Tetragonal Cs2SnBr2Cl4 from first principles

This crystal was modelled from Cs2SnCl6 (Fm-3m) by replacing 33.3% of the Cl by Br in an ordered pattern.

How was it computed?
The geometry is from r2SCAN (VASP, 450 eV cutoff) under symmetry constraints. Single-point runs followed with the hybrid HSEsol (VASP). Values from PBEsol (VASP) and the machine-learned potential PET-OMat-S follow a separate relaxation.

Computing times, on virtual CPUs of a shared Intel Xeon server
Method | k-points | One run
r2SCAN (VASP) | 5×5×5 | not given
r2SCAN (GPAW) | 5×5×5 | 7.6 min on 4 CPUs
PBEsol (VASP) | 5×5×5 | not given
HSEsol (VASP) | 3×3×3 | not given
PET-OMat-S | n/a | under 1 s on 1 CPU
One run is the wall time to compute the 9-atom cell from scratch, at fixed geometry with those k-points, plus any analysis of its bands, orbitals and charges, which differs between methods.

The formation energy's elemental references include the Br2 molecule.

Where are the atoms?
The crystal is tetragonal (I4/mmm). Its primitive cell in extended XYZ format, in Å:
9
Lattice="0 5.3765 5.3765 5.2116 0 5.3765 5.2116 5.3765 0" pbc="T T T"
Cl 5.212 5.377 2.463
Cl 5.212 2.463 5.377
Cl 5.212 5.377 8.29
Cl 5.212 8.29 5.377
Br 2.61 5.377 5.377
Br 7.814 5.377 5.377
Sn 0 0 0
Cs 2.606 2.688 2.688
Cs 7.817 8.065 8.065

Sn has 2 Br at 2.61 and 4 Cl at 2.46 Å.

What is known of its stability?
At 0 K, PBEsol finds no imaginary vibration at the zone centre.

What does the calculation predict?
Property | r2SCAN | HSEsol | PBEsol | PET-OMat-S
Band gap (eV) | 2.53 | 3.22 | 1.96 | n/a
Formation energy (eV/atom) | −1.710 | n/a | −1.531 | −1.615
Volume per atom (Å³) | 33.48 | n/a | 32.28 | 36.38
Mean static permittivity | n/a | n/a | 6.4 | n/a
Bulk modulus (GPa) | n/a | n/a | 11 | 8
Harmonic-mean electron mass (m_e) | 0.530 | n/a | 0.466 | n/a

In r2SCAN the gap is direct; the valence edge is mainly Br p and Cl p; the conduction edge is mainly Sn s and Cl p.